Relaxed structures from a DFT study of Cd on Si's site in Si3N4 (P31c)

They can include metastable forms and reference structures, such as a clean host or a free molecule. Learned potentials proposed many of the starting structures, and made any amorphous part.

A periodic cell (CdN48Si35, charge -1, net moment 1 μB), relaxed in DD-RSH-CAM:
84
Lattice="3.8763 -6.7139 5.6197 -7.7525 0 5.6197 -3.8763 -6.7139 -5.6197" pbc="T T T"
N -3.879 -6.726 -3.949
N -2.663 -8.839 -2.625
N -6.323 -6.693 -2.593
N -2.612 -4.64 -2.587
N -1.538 -11.147 -1.322
N -5.124 -9.267 -1.331
N -8.801 -6.425 -1.293
N -1.03 -6.403 -1.276
N -1.173 -2.614 -1.278
Si -3.564 -8.495 -1.181
N -5.521 -4.491 -1.219
N -3.864 -6.766 -1.053
Si -5.501 -6.195 -1.139
Si -2.562 -5.609 -1.134
Si -1.361 -10.031 0.001
Si -6.201 -9.603 -0.026
Si -8.031 -7.291 -0.018
Si -0.146 -7.228 -0.004
Si -5.272 -3.222 -0.049
Si -2.335 -2.861 -0.02
N -2.752 -9.154 0.068
N -6.399 -6.788 0.194
N -2.717 -4.541 0.205
N -5.593 -9.039 1.531
N -8.806 -7.005 1.516
N -0.754 -6.785 1.456
N -5.049 -3.923 1.541
N -1.698 -2.31 1.508
Si 0.31 -11.737 1.649
N -1.157 -10.853 1.556
Si -10.321 -7.843 1.632
Si -5.654 -7.315 1.638
N -4.141 -6.494 1.642
Si -3.622 -4.852 1.64
Si -1.635 -0.576 1.636
Cd -2.508 -7.837 1.682
N -3.873 -11.21 2.536
N -7.762 -4.459 2.51
N 0.045 -4.404 2.608
Si -4.095 -12.882 2.814
Si -5.21 -10.162 2.823
Si -8.026 -6.139 2.813
Si -0.132 -6.101 2.802
Si -6.202 -3.785 2.804
Si 1.627 -3.804 2.839
Si -9.118 -3.44 2.816
Si -1.343 -3.419 2.8
Si -2.282 -10.604 2.881
N -6.485 -11.331 3.003
N -6.404 -6.702 3.029
N 1.495 -6.654 3.019
N -2.621 -4.583 2.995
N -6.566 -2.118 3.055
N -2.558 -9.041 3.341
N -3.851 -6.731 4.312
N -0.989 -6.371 4.326
N -5.566 -4.407 4.313
Si -6.44 -12.298 4.445
N -5.08 -9.333 4.353
Si -5.48 -6.144 4.389
Si 2.295 -6.134 4.441
Si -2.534 -5.597 4.399
Si -3.573 -8.47 4.499
Si -7.448 -1.706 4.466
N -0.02 -8.921 5.287
N -3.908 -2.256 5.319
N -7.776 -8.942 5.359
Si -6.216 -9.592 5.634
Si -0.215 -7.239 5.603
Si -5.239 -3.298 5.614
N -6.558 -11.291 5.836
N -6.216 -6.798 5.759
N 1.44 -6.742 5.817
N -2.689 -4.583 5.793
N -6.505 -2.125 5.831
N -2.68 -8.817 5.914
N -1.012 -7.021 7.15
N -5.029 -4.103 7.139
N -5.576 -9.03 7.166
Si -5.488 -7.291 7.244
N -3.856 -6.707 7.244
Si -3.552 -5.012 7.241
Si -2.547 -7.826 7.292
N -3.849 -6.73 10.098

A periodic cell (CdN48Si35, charge +1, atomic moments summing to 2.2 μB), relaxed in r2SCAN:
84
Lattice="3.8763 -6.7139 5.6197 -7.7525 0 5.6197 -3.8763 -6.7139 -5.6197" pbc="T T T"
N -3.879 -6.732 -3.936
N -2.65 -8.844 -2.609
N -6.32 -6.672 -2.591
N -2.621 -4.626 -2.578
N -1.578 -11.141 -1.318
N -5.108 -9.29 -1.327
N -8.798 -6.418 -1.296
N -1.033 -6.4 -1.279
N -1.171 -2.618 -1.278
Si -3.572 -8.488 -1.181
N -5.515 -4.465 -1.224
N -3.867 -6.763 -1.051
Si -5.51 -6.183 -1.128
Si -2.565 -5.599 -1.135
Si -0.116 -7.225 -0.071
Si -1.369 -10.042 0.013
Si -6.204 -9.607 -0.023
Si -8.029 -7.286 -0.022
Si -5.242 -3.241 -0.025
Si -2.326 -2.877 -0.022
N -2.762 -9.142 0.106
N -6.403 -6.761 0.204
N -2.697 -4.56 0.222
N -0.754 -6.756 1.436
N -5.591 -9.034 1.525
N -8.813 -7.009 1.513
N -5.042 -3.929 1.548
N -1.709 -2.307 1.509
N -1.147 -10.855 1.552
Si -10.32 -7.849 1.63
Si -5.649 -7.311 1.643
Si -1.636 -0.574 1.643
Si 0.325 -11.749 1.656
Cd -2.512 -7.784 1.697
N -4.151 -6.498 1.673
Si -3.624 -4.878 1.651
N -3.881 -11.191 2.508
N -7.76 -4.463 2.483
N 0.034 -4.419 2.553
Si -4.097 -12.879 2.815
Si -5.243 -10.164 2.803
Si -8.024 -6.14 2.792
Si -6.205 -3.782 2.802
Si 1.642 -3.8 2.814
Si -9.114 -3.44 2.816
Si -1.37 -3.415 2.79
Si -2.273 -10.654 2.856
Si -0.111 -6.102 2.852
N -6.514 -11.322 3.016
N -6.416 -6.732 3.049
N 1.492 -6.686 3.025
N -2.624 -4.59 3.007
N -6.558 -2.111 3.047
N -2.574 -9.032 3.309
N -5.092 -9.331 4.337
N -3.854 -6.735 4.331
N -0.992 -6.384 4.323
N -5.565 -4.405 4.303
Si -6.435 -12.301 4.449
Si -5.486 -6.129 4.384
Si -2.534 -5.591 4.412
Si -3.617 -8.463 4.523
Si 2.293 -6.143 4.453
Si -7.45 -1.709 4.465
N -0.015 -8.924 5.259
N -3.905 -2.252 5.291
N -7.78 -8.939 5.387
Si -6.199 -9.611 5.642
Si -0.203 -7.241 5.608
Si -5.241 -3.293 5.598
N -6.546 -11.298 5.846
N -6.216 -6.768 5.773
N 1.438 -6.721 5.831
N -2.663 -4.592 5.805
N -6.521 -2.141 5.838
N -2.659 -8.823 5.883
N -1.002 -7.023 7.147
N -5.028 -4.104 7.126
N -5.567 -9.031 7.159
Si -5.473 -7.298 7.243
N -3.847 -6.708 7.233
Si -3.551 -5.009 7.238
Si -2.534 -7.821 7.29
N -3.851 -6.726 10.101
